Relaxed structures: Ta4Ga2N

Films of Ta4Ga2N with (100) faces were cut to different thicknesses. Each has the bulk's composition, and bare surfaces. Indices refer to the conventional cell of the ordered crystal (Pbam). The in-plane lattice was held at the bulk's, and all atoms relaxed.

The (100) surface of Ta4Ga2N (Pbam), 3.6 Å film, relaxed in r2SCAN:
7
Lattice="9.8633 0 0 0 3.0394 0 0 0 15.5984" pbc="T T F"
Ta 6.605 1.52 6.608
Ta 4.021 0 6.672
Ga 8.695 0 7.348
N 4.932 1.52 7.799
Ga 1.169 0 8.251
Ta 5.842 0 8.926
Ta 3.259 1.52 8.99

The (100) surface of Ta4Ga2N (Pbam), 3.6 Å film, relaxed in PBEsol:
7
Lattice="9.8113 0 0 0 3.0285 0 0 0 15.5984" pbc="T T F"
Ta 6.564 1.514 6.6
Ta 3.989 0 6.691
Ga 8.641 0 7.354
N 4.906 1.514 7.799
Ga 1.17 0 8.245
Ta 5.822 0 8.907
Ta 3.248 1.514 8.999

The (100) surface of Ta4Ga2N (Pbam), 7.2 Å film, relaxed in r2SCAN:
14
Lattice="9.8633 0 0 0 3.0394 0 0 0 19.1833" pbc="T T F"
Ta 4.15 0 6.816
Ta 6.662 1.52 7.136
Ga 1.593 0 7.296
Ga 8.898 0 7.518
N 4.739 1.52 8.076
Ta 5.503 0 9.407
Ta 2.976 1.52 9.423
Ta 0.572 0 9.777
Ta 7.907 1.52 9.76
N 9.671 1.52 11.107
Ga 3.966 0 11.665
Ga 6.525 0 11.887
Ta 1.731 1.52 12.047
Ta 9.082 0 12.368

The (100) surface of Ta4Ga2N (Pbam), 7.2 Å film, relaxed in PBEsol:
14
Lattice="9.8113 0 0 0 3.0285 0 0 0 19.1833" pbc="T T F"
Ta 4.137 0 6.852
Ta 6.62 1.514 7.156
Ga 1.583 0 7.279
Ga 8.843 0 7.512
N 4.723 1.514 8.109
Ta 5.475 0 9.426
Ta 2.959 1.514 9.418
Ta 0.569 0 9.758
Ta 7.865 1.514 9.765
N 9.628 1.514 11.074
Ga 3.937 0 11.671
Ga 6.489 0 11.904
Ta 1.714 1.514 12.027
Ta 9.043 0 12.332

The (100) surface of Ta4Ga2N (Pbam), 10.8 Å film, relaxed in r2SCAN:
21
Lattice="9.8633 0 0 0 3.0394 0 0 0 22.7681" pbc="T T F"
Ta 4.086 0 6.536
Ta 6.702 1.52 6.949
Ga 1.417 0 7.309
N 4.785 1.52 7.822
Ga 8.719 0 7.983
Ta 3.004 1.52 8.945
Ta 5.644 0 9.097
Ta 0.768 0 10.052
Ta 7.981 1.52 10.244
Ga 3.631 0 11.049
N 0 1.52 11.384
Ga 6.233 0 11.719
Ta 1.882 1.52 12.524
Ta 9.095 0 12.716
Ta 4.22 0 13.671
Ta 6.859 1.52 13.823
Ga 1.145 0 14.785
N 5.078 1.52 14.946
Ga 8.446 0 15.459
Ta 3.161 1.52 15.819
Ta 5.777 0 16.232

The (100) surface of Ta4Ga2N (Pbam), 10.8 Å film, relaxed in PBEsol:
21
Lattice="9.8113 0 0 0 3.0285 0 0 0 22.7681" pbc="T T F"
Ta 4.065 0 6.566
Ta 6.67 1.514 6.956
Ga 1.402 0 7.318
N 4.774 1.514 7.837
Ga 8.668 0 8.005
Ta 2.99 1.514 8.944
Ta 5.619 0 9.109
Ta 0.765 0 10.066
Ta 7.944 1.514 10.251
Ga 3.613 0 11.049
N 0 1.514 11.384
Ga 6.199 0 11.719
Ta 1.868 1.514 12.517
Ta 9.046 0 12.702
Ta 4.192 0 13.66
Ta 6.822 1.514 13.824
Ga 1.144 0 14.763
N 5.038 1.514 14.931
Ga 8.409 0 15.45
Ta 3.142 1.514 15.812
Ta 5.746 0 16.202
